Relaxed structures: CdZnO2

Biaxial strain was applied to CdZnO2 in the (0001) plane. Positive strain is tensile. Indices refer to the conventional cell of the ordered crystal (P3m1). The atoms and the rest of the lattice relaxed, so that the only stress is the imposed one.

CdZnO2 (P3m1), relaxed in LDA (SIESTA):
{"group": "P3m1", "cell": {"a": 3.346, "c": 22.142}, "sites": [["Cd", "1a", 0, 0, 0.3776], ["Cd", "1a", 0, 0, 0.8775], ["Cd", "1c", "2/3", "1/3", 0.2393], ["Cd", "1c", "2/3", "1/3", 0.5159], ["O", "1a", 0, 0, 0.1985], ["O", "1a", 0, 0, 0.4746], ["O", "1a", 0, 0, 0.726], ["O", "1a", 0, 0, 0.9759], ["O", "1c", "2/3", "1/3", 0.0876], ["O", "1c", "2/3", "1/3", 0.3362], ["O", "1c", "2/3", "1/3", 0.6141], ["O", "1c", "2/3", "1/3", 0.837], ["Zn", "1a", 0, 0, 0.1116], ["Zn", "1a", 0, 0, 0.6387], ["Zn", "1c", "2/3", "1/3", 0.0002], ["Zn", "1c", "2/3", "1/3", 0.7501]]}

CdZnO2 (P3m1), -0.5% biaxial strain in the (0001) plane, relaxed in r2SCAN (VASP):
{"group": "P3m1", "cell": {"a": 3.378, "c": 22.658}, "sites": [["Cd", "1a", 0, 0, 0.3778], ["Cd", "1a", 0, 0, 0.8777], ["Cd", "1c", "2/3", "1/3", 0.2397], ["Cd", "1c", "2/3", "1/3", 0.5159], ["O", "1a", 0, 0, 0.1983], ["O", "1a", 0, 0, 0.474], ["O", "1a", 0, 0, 0.7255], ["O", "1a", 0, 0, 0.9752], ["O", "1c", "2/3", "1/3", 0.0871], ["O", "1c", "2/3", "1/3", 0.3359], ["O", "1c", "2/3", "1/3", 0.6134], ["O", "1c", "2/3", "1/3", 0.8365], ["Zn", "1a", 0, 0, 0.1127], ["Zn", "1a", 0, 0, 0.6392], ["Zn", "1c", "2/3", "1/3", 0.0007], ["Zn", "1c", "2/3", "1/3", 0.7509]]}

CdZnO2 (P3m1), -0.5% biaxial strain in the (0001) plane, relaxed in PBEsol (VASP):
{"group": "P3m1", "cell": {"a": 3.367, "c": 22.618}, "sites": [["Cd", "1a", 0, 0, 0.378], ["Cd", "1a", 0, 0, 0.878], ["Cd", "1c", "2/3", "1/3", 0.2402], ["Cd", "1c", "2/3", "1/3", 0.5158], ["O", "1a", 0, 0, 0.1986], ["O", "1a", 0, 0, 0.4738], ["O", "1a", 0, 0, 0.7252], ["O", "1a", 0, 0, 0.9753], ["O", "1c", "2/3", "1/3", 0.0874], ["O", "1c", "2/3", "1/3", 0.3359], ["O", "1c", "2/3", "1/3", 0.6129], ["O", "1c", "2/3", "1/3", 0.8365], ["Zn", "1a", 0, 0, 0.1128], ["Zn", "1a", 0, 0, 0.6386], ["Zn", "1c", "2/3", "1/3", 0.0007], ["Zn", "1c", "2/3", "1/3", 0.7507]]}

CdZnO2 (P3m1), -0.5% biaxial strain in the (0001) plane, relaxed in LDA (SIESTA):
{"group": "P3m1", "cell": {"a": 3.329, "c": 22.266}, "sites": [["Cd", "1a", 0, 0, 0.378], ["Cd", "1a", 0, 0, 0.8778], ["Cd", "1c", "2/3", "1/3", 0.2397], ["Cd", "1c", "2/3", "1/3", 0.5162], ["O", "1a", 0, 0, 0.1983], ["O", "1a", 0, 0, 0.4742], ["O", "1a", 0, 0, 0.7256], ["O", "1a", 0, 0, 0.9755], ["O", "1c", "2/3", "1/3", 0.0873], ["O", "1c", "2/3", "1/3", 0.3359], ["O", "1c", "2/3", "1/3", 0.6137], ["O", "1c", "2/3", "1/3", 0.8367], ["Zn", "1a", 0, 0, 0.112], ["Zn", "1a", 0, 0, 0.6389], ["Zn", "1c", "2/3", "1/3", 0.0004], ["Zn", "1c", "2/3", "1/3", 0.7504]]}

CdZnO2 (P3m1), -1% biaxial strain in the (0001) plane, relaxed in r2SCAN (VASP):
{"group": "P3m1", "cell": {"a": 3.361, "c": 22.762}, "sites": [["Cd", "1a", 0, 0, 0.378], ["Cd", "1a", 0, 0, 0.8781], ["Cd", "1c", "2/3", "1/3", 0.2399], ["Cd", "1c", "2/3", "1/3", 0.5163], ["O", "1a", 0, 0, 0.1978], ["O", "1a", 0, 0, 0.4737], ["O", "1a", 0, 0, 0.7254], ["O", "1a", 0, 0, 0.975], ["O", "1c", "2/3", "1/3", 0.0869], ["O", "1c", "2/3", "1/3", 0.3355], ["O", "1c", "2/3", "1/3", 0.6132], ["O", "1c", "2/3", "1/3", 0.8363], ["Zn", "1a", 0, 0, 0.1127], ["Zn", "1a", 0, 0, 0.6395], ["Zn", "1c", "2/3", "1/3", 0.001], ["Zn", "1c", "2/3", "1/3", 0.7512]]}

CdZnO2 (P3m1), -1% biaxial strain in the (0001) plane, relaxed in PBEsol (VASP):
{"group": "P3m1", "cell": {"a": 3.35, "c": 22.728}, "sites": [["Cd", "1a", 0, 0, 0.3783], ["Cd", "1a", 0, 0, 0.8783], ["Cd", "1c", "2/3", "1/3", 0.2406], ["Cd", "1c", "2/3", "1/3", 0.5161], ["O", "1a", 0, 0, 0.1984], ["O", "1a", 0, 0, 0.4735], ["O", "1a", 0, 0, 0.7249], ["O", "1a", 0, 0, 0.975], ["O", "1c", "2/3", "1/3", 0.0872], ["O", "1c", "2/3", "1/3", 0.3357], ["O", "1c", "2/3", "1/3", 0.6126], ["O", "1c", "2/3", "1/3", 0.8362], ["Zn", "1a", 0, 0, 0.1131], ["Zn", "1a", 0, 0, 0.6388], ["Zn", "1c", "2/3", "1/3", 0.001], ["Zn", "1c", "2/3", "1/3", 0.751]]}

CdZnO2 (P3m1), -1% biaxial strain in the (0001) plane, relaxed in LDA (SIESTA):
{"group": "P3m1", "cell": {"a": 3.312, "c": 22.385}, "sites": [["Cd", "1a", 0, 0, 0.3783], ["Cd", "1a", 0, 0, 0.8782], ["Cd", "1c", "2/3", "1/3", 0.2402], ["Cd", "1c", "2/3", "1/3", 0.5165], ["O", "1a", 0, 0, 0.198], ["O", "1a", 0, 0, 0.4739], ["O", "1a", 0, 0, 0.7253], ["O", "1a", 0, 0, 0.9752], ["O", "1c", "2/3", "1/3", 0.087], ["O", "1c", "2/3", "1/3", 0.3356], ["O", "1c", "2/3", "1/3", 0.6133], ["O", "1c", "2/3", "1/3", 0.8364], ["Zn", "1a", 0, 0, 0.1123], ["Zn", "1a", 0, 0, 0.6391], ["Zn", "1c", "2/3", "1/3", 0.0007], ["Zn", "1c", "2/3", "1/3", 0.7506]]}

CdZnO2 (P3m1), -1.5% biaxial strain in the (0001) plane, relaxed in r2SCAN (VASP):
{"group": "P3m1", "cell": {"a": 3.344, "c": 22.87}, "sites": [["Cd", "1a", 0, 0, 0.3784], ["Cd", "1a", 0, 0, 0.8785], ["Cd", "1c", "2/3", "1/3", 0.2404], ["Cd", "1c", "2/3", "1/3", 0.5166], ["O", "1a", 0, 0, 0.1976], ["O", "1a", 0, 0, 0.4734], ["O", "1a", 0, 0, 0.725], ["O", "1a", 0, 0, 0.9748], ["O", "1c", "2/3", "1/3", 0.0867], ["O", "1c", "2/3", "1/3", 0.3353], ["O", "1c", "2/3", "1/3", 0.6128], ["O", "1c", "2/3", "1/3", 0.836], ["Zn", "1a", 0, 0, 0.113], ["Zn", "1a", 0, 0, 0.6396], ["Zn", "1c", "2/3", "1/3", 0.0012], ["Zn", "1c", "2/3", "1/3", 0.7513]]}

CdZnO2 (P3m1), -1.5% biaxial strain in the (0001) plane, relaxed in PBEsol (VASP):
{"group": "P3m1", "cell": {"a": 3.333, "c": 22.838}, "sites": [["Cd", "1a", 0, 0, 0.3787], ["Cd", "1a", 0, 0, 0.8786], ["Cd", "1c", "2/3", "1/3", 0.241], ["Cd", "1c", "2/3", "1/3", 0.5164], ["O", "1a", 0, 0, 0.1981], ["O", "1a", 0, 0, 0.4732], ["O", "1a", 0, 0, 0.7246], ["O", "1a", 0, 0, 0.9747], ["O", "1c", "2/3", "1/3", 0.0869], ["O", "1c", "2/3", "1/3", 0.3354], ["O", "1c", "2/3", "1/3", 0.6123], ["O", "1c", "2/3", "1/3", 0.8359], ["Zn", "1a", 0, 0, 0.1134], ["Zn", "1a", 0, 0, 0.639], ["Zn", "1c", "2/3", "1/3", 0.0012], ["Zn", "1c", "2/3", "1/3", 0.7512]]}

CdZnO2 (P3m1), -1.5% biaxial strain in the (0001) plane, relaxed in LDA (SIESTA):
{"group": "P3m1", "cell": {"a": 3.295, "c": 22.502}, "sites": [["Cd", "1a", 0, 0, 0.3787], ["Cd", "1a", 0, 0, 0.8786], ["Cd", "1c", "2/3", "1/3", 0.2406], ["Cd", "1c", "2/3", "1/3", 0.5168], ["O", "1a", 0, 0, 0.1978], ["O", "1a", 0, 0, 0.4736], ["O", "1a", 0, 0, 0.7249], ["O", "1a", 0, 0, 0.9749], ["O", "1c", "2/3", "1/3", 0.0868], ["O", "1c", "2/3", "1/3", 0.3354], ["O", "1c", "2/3", "1/3", 0.6129], ["O", "1c", "2/3", "1/3", 0.836], ["Zn", "1a", 0, 0, 0.1127], ["Zn", "1a", 0, 0, 0.6392], ["Zn", "1c", "2/3", "1/3", 0.001], ["Zn", "1c", "2/3", "1/3", 0.7509]]}

CdZnO2 (P3m1), -1.5% biaxial strain in the (0001) plane, other dimensions held, relaxed in r2SCAN (VASP):
{"group": "P3m1", "cell": {"a": 3.344, "c": 22.547}, "sites": [["Cd", "1a", 0, 0, 0.3782], ["Cd", "1a", 0, 0, 0.8782], ["Cd", "1c", "2/3", "1/3", 0.2399], ["Cd", "1c", "2/3", "1/3", 0.5166], ["O", "1a", 0, 0, 0.1976], ["O", "1a", 0, 0, 0.474], ["O", "1a", 0, 0, 0.7256], ["O", "1a", 0, 0, 0.9752], ["O", "1c", "2/3", "1/3", 0.0868], ["O", "1c", "2/3", "1/3", 0.3355], ["O", "1c", "2/3", "1/3", 0.6137], ["O", "1c", "2/3", "1/3", 0.8363], ["Zn", "1a", 0, 0, 0.1121], ["Zn", "1a", 0, 0, 0.6394], ["Zn", "1c", "2/3", "1/3", 0.0005], ["Zn", "1c", "2/3", "1/3", 0.7509]]}

CdZnO2 (P3m1), -1.5% biaxial strain in the (0001) plane, other dimensions held, relaxed in PBEsol (VASP):
{"group": "P3m1", "cell": {"a": 3.333, "c": 22.506}, "sites": [["Cd", "1a", 0, 0, 0.3784], ["Cd", "1a", 0, 0, 0.8783], ["Cd", "1c", "2/3", "1/3", 0.2404], ["Cd", "1c", "2/3", "1/3", 0.5164], ["O", "1a", 0, 0, 0.1981], ["O", "1a", 0, 0, 0.4737], ["O", "1a", 0, 0, 0.7252], ["O", "1a", 0, 0, 0.9753], ["O", "1c", "2/3", "1/3", 0.0872], ["O", "1c", "2/3", "1/3", 0.3356], ["O", "1c", "2/3", "1/3", 0.6131], ["O", "1c", "2/3", "1/3", 0.8363], ["Zn", "1a", 0, 0, 0.1126], ["Zn", "1a", 0, 0, 0.6388], ["Zn", "1c", "2/3", "1/3", 0.0007], ["Zn", "1c", "2/3", "1/3", 0.7507]]}

CdZnO2 (P3m1), -1.5% biaxial strain in the (0001) plane, other dimensions held, relaxed in LDA (SIESTA):
{"group": "P3m1", "cell": {"a": 3.295, "c": 22.144}, "sites": [["Cd", "1a", 0, 0, 0.3783], ["Cd", "1a", 0, 0, 0.8783], ["Cd", "1c", "2/3", "1/3", 0.2399], ["Cd", "1c", "2/3", "1/3", 0.5168], ["O", "1a", 0, 0, 0.1978], ["O", "1a", 0, 0, 0.4741], ["O", "1a", 0, 0, 0.7256], ["O", "1a", 0, 0, 0.9755], ["O", "1c", "2/3", "1/3", 0.0871], ["O", "1c", "2/3", "1/3", 0.3356], ["O", "1c", "2/3", "1/3", 0.6139], ["O", "1c", "2/3", "1/3", 0.8364], ["Zn", "1a", 0, 0, 0.1117], ["Zn", "1a", 0, 0, 0.639], ["Zn", "1c", "2/3", "1/3", 0.0004], ["Zn", "1c", "2/3", "1/3", 0.7503]]}
